Relaxed structures: CdZnS2

Films of CdZnS2 were cut with (010), (100) or (110) faces. Each has the bulk's composition, and bare surfaces. Indices refer to the conventional cell of the ordered crystal (Pna21). On the hexagonal axes of the simpler crystal in which Zn and Cd aren't told apart, (010) is of the type {11-20}, (100) is of the type {10-10} and (110) is of the type {21-30}. The in-plane lattice was held at the bulk's, and all atoms relaxed.

The (010) surface of CdZnS2 (Pna21), 11.9 Å film, relaxed in HSE06:
24
Lattice="6.5236 0 0 0 6.9027 0 0 0 23.1048" pbc="T T F"
S 2.564 2.873 6.336
S 5.591 0.382 6.52
Cd 0.219 2.509 6.948
Zn 3.455 0.912 7.001
Cd 3.22 4.077 8.444
S 2.304 6.448 8.463
Zn 6.44 6.36 8.472
S 5.771 4.098 8.656
S 5.753 0.66 10.419
Cd 3.2 0.61 10.613
Zn 6.473 2.916 10.584
S 2.313 2.993 10.607
S 5.575 3.91 12.498
Zn 3.212 3.987 12.521
Cd 6.462 6.293 12.492
S 2.491 6.243 12.686
S 2.509 2.804 14.449
Zn 3.179 0.542 14.633
S 5.566 0.455 14.642
Cd 6.482 2.826 14.66
Zn 0.193 5.991 16.104
Cd 3.481 4.394 16.157
S 2.33 6.521 16.584
S 5.825 4.03 16.769

The (010) surface of CdZnS2 (Pna21), 11.9 Å film, relaxed in PBEsol:
24
Lattice="6.456 0 0 0 6.8137 0 0 0 23.1048" pbc="T T F"
S 2.543 2.844 6.371
S 5.529 0.363 6.569
Cd 0.232 2.459 7.039
Zn 3.425 0.918 7.079
Cd 3.187 4.013 8.481
Zn 6.372 6.288 8.511
S 2.27 6.362 8.494
S 5.71 4.056 8.701
S 5.694 0.656 10.429
Cd 3.168 0.598 10.619
Zn 6.405 2.88 10.596
S 2.28 2.957 10.621
Zn 3.177 3.933 12.509
S 5.508 3.857 12.484
Cd 6.396 6.215 12.486
S 2.466 6.157 12.676
S 2.481 2.758 14.403
Zn 3.144 0.526 14.594
S 5.498 0.452 14.611
Cd 6.415 2.801 14.624
Zn 0.197 5.896 16.026
Cd 3.46 4.355 16.066
S 2.301 6.451 16.536
S 5.771 3.969 16.734

The (010) surface of CdZnS2 (Pna21), 11.9 Å film, relaxed in r2SCAN:
24
Lattice="6.5032 0 0 0 6.8656 0 0 0 23.1048" pbc="T T F"
S 2.566 2.86 6.336
S 5.563 0.366 6.539
Zn 3.449 0.92 7.029
Cd 0.228 2.484 6.983
Cd 3.211 4.056 8.453
Zn 6.418 6.332 8.484
S 2.285 6.424 8.462
S 5.758 4.086 8.679
S 5.74 0.665 10.415
Cd 3.189 0.606 10.616
Zn 6.453 2.905 10.588
S 2.296 2.986 10.616
S 5.548 3.879 12.489
Zn 3.202 3.961 12.516
Cd 6.441 6.259 12.488
S 2.488 6.201 12.69
S 2.506 2.779 14.425
S 5.537 0.442 14.643
Zn 3.166 0.533 14.621
Cd 6.462 2.81 14.651
Cd 3.48 4.382 16.122
Zn 0.197 5.946 16.075
S 2.312 6.5 16.566
S 5.818 4.006 16.769

The (100) surface of CdZnS2 (Pna21), 10.2 Å film, relaxed in HSE06:
24
Lattice="8.0147 0 0 0 6.5236 0 0 0 21.1278" pbc="T T F"
S 1.097 5.865 6.306
S 4.898 5.623 6.451
Cd 1.026 3.55 7
Zn 4.977 3.519 7.143
Zn 2.995 6.41 7.521
Cd 7.004 6.432 7.541
S 3.095 2.302 7.634
S 6.918 2.483 7.824
S 2.904 5.728 9.844
S 7.115 5.549 10
Cd 3.006 3.176 10.071
Zn 7.013 3.19 10.112
Zn 1.001 6.452 11.016
S 0.899 2.287 11.128
Cd 5.008 6.438 11.057
S 5.111 2.466 11.284
S 1.097 5.745 13.303
S 4.919 5.564 13.494
Zn 5.02 3.148 13.607
Cd 1.011 3.17 13.587
Zn 3.038 0.257 13.985
Cd 6.989 0.289 14.128
S 3.117 2.361 14.677
S 6.918 2.603 14.822

The (100) surface of CdZnS2 (Pna21), 10.2 Å film, relaxed in PBEsol:
24
Lattice="7.9186 0 0 0 6.456 0 0 0 21.1278" pbc="T T F"
S 1.086 5.82 6.337
S 4.832 5.568 6.483
Cd 1.01 3.537 7.087
Zn 4.913 3.496 7.214
Zn 2.956 6.337 7.564
Cd 6.918 6.355 7.59
S 3.06 2.262 7.659
S 6.826 2.447 7.869
S 2.866 5.67 9.845
S 7.033 5.482 10.013
Cd 2.974 3.142 10.065
Zn 6.927 3.154 10.116
Zn 0.992 6.382 11.012
S 0.886 2.254 11.115
Cd 4.945 6.37 11.063
S 5.053 2.442 11.283
S 1.093 5.675 13.259
Cd 1.001 3.127 13.538
S 4.859 5.49 13.469
Zn 4.962 3.109 13.563
Zn 3.006 0.268 13.914
Cd 6.908 0.309 14.041
S 3.086 2.34 14.645
S 6.833 2.592 14.791

The (100) surface of CdZnS2 (Pna21), 10.2 Å film, relaxed in r2SCAN:
24
Lattice="7.9866 0 0 0 6.5032 0 0 0 21.1278" pbc="T T F"
S 1.096 5.862 6.317
S 4.872 5.6 6.473
Cd 1.022 3.554 7.041
Zn 4.954 3.514 7.181
Zn 2.98 6.39 7.535
S 3.092 2.283 7.635
Cd 6.977 6.407 7.567
S 6.881 2.476 7.846
S 2.884 5.714 9.838
S 7.098 5.519 10.017
Cd 3 3.163 10.069
Zn 6.986 3.177 10.114
Zn 1.001 6.429 11.014
S 0.888 2.268 11.11
Cd 4.986 6.415 11.059
S 5.102 2.462 11.29
S 1.106 5.728 13.282
S 4.895 5.535 13.493
Zn 5.006 3.138 13.593
Cd 1.009 3.156 13.56
Zn 3.032 0.262 13.947
Cd 6.965 0.302 14.087
S 3.115 2.348 14.654
S 6.89 2.61 14.811

The (110) surface of CdZnS2 (Pna21), 10.3 Å film, relaxed in HSE06:
32
Lattice="6.5236 0 0 0 10.5775 0 0 0 22.9559" pbc="T T F"
S 5.946 6.689 6.207
Cd 3.773 6.945 6.934
S 2.515 0.287 7.408
Cd 0.113 0.576 7.834
S 5.55 2.772 7.752
Zn 3.427 2.193 8.196
Zn 6.463 7.146 8.363
S 2.263 7.351 8.745
S 5.528 9.285 9.09
Zn 3.158 9.516 9.19
S 2.263 3.426 9.766
Zn 6.387 3.474 9.799
S 5.77 5.712 10.198
Cd 3.243 5.687 10.448
Cd 6.402 10.173 11.286
S 2.446 10.11 11.351
S 5.708 2.045 11.605
Cd 3.14 1.982 11.669
Cd 6.504 6.468 12.508
S 2.508 6.443 12.758
Zn 3.125 8.681 13.157
S 5.525 8.729 13.19
Zn 6.42 2.639 13.766
S 2.266 2.87 13.866
S 5.525 4.804 14.211
Zn 3.201 5.009 14.593
Zn 0.165 9.962 14.76
Cd 3.374 1.002 15.122
S 2.288 9.383 15.204
S 5.777 1.29 15.548
Cd 0.512 5.21 16.022
S 2.685 5.466 16.749

The (110) surface of CdZnS2 (Pna21), 10.3 Å film, relaxed in PBEsol:
32
Lattice="6.456 0 0 0 10.4466 0 0 0 22.9559" pbc="T T F"
S 5.889 6.538 6.263
Cd 3.757 6.829 7.056
S 2.495 0.276 7.447
S 5.491 2.76 7.78
Cd 0.121 0.583 7.933
Zn 3.403 2.15 8.258
Zn 6.389 7.041 8.393
S 2.214 7.272 8.804
S 5.462 9.145 9.118
Zn 3.126 9.404 9.221
S 2.225 3.387 9.776
Zn 6.316 3.423 9.819
S 5.711 5.636 10.205
Cd 3.209 5.612 10.469
Cd 6.337 10.038 11.292
S 2.423 9.985 11.359
S 5.652 2.02 11.597
Cd 3.109 1.967 11.664
Cd 6.437 6.392 12.487
S 2.483 6.369 12.751
Zn 3.088 8.581 13.137
S 5.453 8.618 13.18
Zn 6.354 2.601 13.735
S 2.234 2.86 13.838
S 5.442 4.733 14.152
Zn 3.161 4.964 14.563
Zn 0.175 9.854 14.698
Cd 3.349 0.975 15.023
S 2.263 9.245 15.176
S 5.723 1.282 15.508
Cd 0.529 5.176 15.899
S 2.661 5.467 16.693

The (110) surface of CdZnS2 (Pna21), 10.3 Å film, relaxed in r2SCAN:
32
Lattice="6.5032 0 0 0 10.532 0 0 0 22.9559" pbc="T T F"
S 5.942 6.65 6.231
Cd 3.778 6.907 6.989
S 2.516 0.27 7.43
S 5.524 2.761 7.762
Cd 0.115 0.566 7.88
Zn 3.421 2.164 8.218
Zn 6.443 7.106 8.377
S 2.239 7.325 8.773
S 5.5 9.22 9.114
Zn 3.148 9.468 9.21
S 2.243 3.41 9.744
Zn 6.365 3.455 9.796
S 5.754 5.677 10.191
Cd 3.23 5.655 10.462
Cd 6.381 10.123 11.302
S 2.444 10.058 11.359
S 5.696 2.045 11.597
Cd 3.129 1.98 11.654
Cd 6.481 6.447 12.494
S 2.502 6.425 12.765
Zn 3.113 8.648 13.16
S 5.494 8.693 13.212
Zn 6.4 2.634 13.746
S 2.248 2.883 13.841
S 5.491 4.778 14.182
Zn 3.191 4.997 14.579
Zn 0.17 9.938 14.738
Cd 3.367 1.005 15.076
S 2.272 9.342 15.194
S 5.768 1.301 15.526
Cd 0.526 5.196 15.967
S 2.69 5.452 16.725
